Orthorhombic CuSnBi from first principles

CuSnBi was built from AuSnBi (Fddd) by replacing Au by Cu.

How was it computed?
PBEsol: plane-wave DFT (VASP), gave the structure
PET-OMat-S: machine-learned potential, relaxed for itself

Computing times, on virtual CPUs of a shared Intel Xeon server
Method | k-points | One run
PBEsol (VASP) | 7×7×7 | 3.3 min on 6 CPUs
PET-OMat-S | n/a | under 1 s on 1 CPU
One run is the wall time to compute the 12-atom cell from scratch, at fixed geometry with those k-points, plus any analysis of its bands, orbitals and charges, which differs between methods.

The density of states is a broadened average over interpolated bands, and can be 20% or more from the value at the Fermi level itself.

Where are the atoms?
{"space_group": "Fddd (No. 70, origin choice 1)", "abc_angstrom": [5.563, 9.514, 19.919], "angles": [90, 90, 90], "sites": [["Sn", "16g", 0, 0, 0.0818], ["Cu", "16g", 0, 0, 0.3794], ["Bi", "16f", 0, 0.3293, 0]]}

What does the calculation predict?
Property | Method and value
Formation energy (eV/atom) | PBEsol gives 0.086, PET-OMat-S gives 0.131
Volume per atom (Å³) | PBEsol gives 21.96, PET-OMat-S gives 23.33
Bulk modulus (GPa) | PET-OMat-S gives 57
Density of states within 0.4 eV of E_F (states/eV per atom) | PBEsol gives 0.40

It has no band gap in PBEsol.

What is known of its stability?
At 0 K, PET-OMat-S finds a vibration that is very soft or unstable. In PBEsol it is unstable against its elements.